Relaxed structures: In2AlP2As

In In2AlP2As, every In atom was replaced by Ga or Sb. Each began in the structure of In2AlP2As, and the atoms and the lattice relaxed within its symmetry.

Ga2AlP2As (P3m1), relaxed in PBE (VASP):
{"group": "P3m1", "cell": {"a": 3.949, "c": 9.669}, "sites": [["Al", "1a", 0, 0, 0.9995], ["As", "1b", "1/3", "2/3", 0.5829], ["Ga", "1b", "1/3", "2/3", 0.3264], ["Ga", "1c", "2/3", "1/3", 0.6739], ["P", "1a", 0, 0, 0.2462], ["P", "1c", "2/3", "1/3", 0.9211]]}

Ga2AlP2As (P3m1), held on the lattice of In2AlP2As, relaxed in PBE (VASP):
{"group": "P3m1", "cell": {"a": 4.153, "c": 10.21}, "sites": [["Al", "1a", 0, 0, 0.9999], ["As", "1b", "1/3", "2/3", 0.5841], ["Ga", "1b", "1/3", "2/3", 0.3261], ["Ga", "1c", "2/3", "1/3", 0.6741], ["P", "1a", 0, 0, 0.2446], ["P", "1c", "2/3", "1/3", 0.9213]]}
